Relaxed structures: K2NaCuF6

In K2NaCuF6, every Cu atom was replaced by Ag or Au. Each began in the structure of K2NaCuF6, and the atoms and the lattice relaxed within its symmetry.

K2NaCuF6 (Fm-3m), spin-polarized, relaxed in MS1 (VASP):
{"group": "Fm-3m", "cell": {"a": 8.265}, "sites": [["Cu", "4b", 0, 0, 0.5], ["F", "24e", 0, 0, 0.2699], ["K", "8c", 0.25, 0.25, 0.25], ["Na", "4a", 0, 0, 0]]}

K2NaCuF6 (Fm-3m), spin-polarized, relaxed in HSE06 (our DFT code):
{"group": "Fm-3m", "cell": {"a": 8.265}, "sites": [["Cu", "4b", 0, 0, 0.5], ["F", "24e", 0, 0, 0.2719], ["K", "8c", 0.25, 0.25, 0.25], ["Na", "4a", 0, 0, 0]]}

K2NaCuF6 (Fm-3m), spin-polarized, relaxed in HISS (our DFT code):
{"group": "Fm-3m", "cell": {"a": 8.218}, "sites": [["Cu", "4b", 0, 0, 0.5], ["F", "24e", 0, 0, 0.2723], ["K", "8c", 0.25, 0.25, 0.25], ["Na", "4a", 0, 0, 0]]}

K2NaAgF6 (Fm-3m), unstable to distortion according to a learned potential, relaxed in PBEsol (our DFT code):
{"group": "Fm-3m", "cell": {"a": 8.526}, "sites": [["Ag", "4b", 0, 0, 0.5], ["F", "24e", 0, 0, 0.2577], ["K", "8c", 0.25, 0.25, 0.25], ["Na", "4a", 0, 0, 0]]}

K2NaAgF6 (Fm-3m), unstable to distortion according to a learned potential, relaxed in MS1 (VASP):
{"group": "Fm-3m", "cell": {"a": 8.57}, "sites": [["Ag", "4b", 0, 0, 0.5], ["F", "24e", 0, 0, 0.2575], ["K", "8c", 0.25, 0.25, 0.25], ["Na", "4a", 0, 0, 0]]}

K2NaAgF6 (Fm-3m), unstable to distortion according to a learned potential, relaxed in HSE06 (our DFT code):
{"group": "Fm-3m", "cell": {"a": 8.578}, "sites": [["Ag", "4b", 0, 0, 0.5], ["F", "24e", 0, 0, 0.2591], ["K", "8c", 0.25, 0.25, 0.25], ["Na", "4a", 0, 0, 0]]}

K2NaAuF6 (Fm-3m), unstable to distortion according to a learned potential, relaxed in r2SCAN (our DFT code):
{"group": "Fm-3m", "cell": {"a": 8.574}, "sites": [["Au", "4b", 0, 0, 0.5], ["F", "24e", 0, 0, 0.2543], ["K", "8c", 0.25, 0.25, 0.25], ["Na", "4a", 0, 0, 0]]}

K2NaAuF6 (Fm-3m), unstable to distortion according to a learned potential, relaxed in PBEsol (our DFT code):
{"group": "Fm-3m", "cell": {"a": 8.604}, "sites": [["Au", "4b", 0, 0, 0.5], ["F", "24e", 0, 0, 0.2553], ["K", "8c", 0.25, 0.25, 0.25], ["Na", "4a", 0, 0, 0]]}

K2NaAuF6 (Fm-3m), unstable to distortion according to a learned potential, relaxed in MS1 (VASP):
{"group": "Fm-3m", "cell": {"a": 8.64}, "sites": [["Au", "4b", 0, 0, 0.5], ["F", "24e", 0, 0, 0.2551], ["K", "8c", 0.25, 0.25, 0.25], ["Na", "4a", 0, 0, 0]]}

K2NaAuF6 (Fm-3m), unstable to distortion according to a learned potential, relaxed in HSE06 (our DFT code):
{"group": "Fm-3m", "cell": {"a": 8.652}, "sites": [["Au", "4b", 0, 0, 0.5], ["F", "24e", 0, 0, 0.2569], ["K", "8c", 0.25, 0.25, 0.25], ["Na", "4a", 0, 0, 0]]}

K2NaAgF6 (Fm-3m), held on the lattice of K2NaCuF6, relaxed in r2SCAN (our DFT code):
{"group": "Fm-3m", "cell": {"a": 8.188}, "sites": [["Ag", "4b", 0, 0, 0.5], ["F", "24e", 0, 0, 0.2525], ["K", "8c", 0.25, 0.25, 0.25], ["Na", "4a", 0, 0, 0]]}

K2NaAgF6 (Fm-3m), held on the lattice of K2NaCuF6, relaxed in PBEsol (our DFT code):
{"group": "Fm-3m", "cell": {"a": 8.229}, "sites": [["Ag", "4b", 0, 0, 0.5], ["F", "24e", 0, 0, 0.2535], ["K", "8c", 0.25, 0.25, 0.25], ["Na", "4a", 0, 0, 0]]}

K2NaAgF6 (Fm-3m), held on the lattice of K2NaCuF6, relaxed in MS1 (VASP):
{"group": "Fm-3m", "cell": {"a": 8.265}, "sites": [["Ag", "4b", 0, 0, 0.5], ["F", "24e", 0, 0, 0.2532], ["K", "8c", 0.25, 0.25, 0.25], ["Na", "4a", 0, 0, 0]]}

K2NaAgF6 (Fm-3m), held on the lattice of K2NaCuF6, relaxed in HSE06 (our DFT code):
{"group": "Fm-3m", "cell": {"a": 8.266}, "sites": [["Ag", "4b", 0, 0, 0.5], ["F", "24e", 0, 0, 0.2546], ["K", "8c", 0.25, 0.25, 0.25], ["Na", "4a", 0, 0, 0]]}
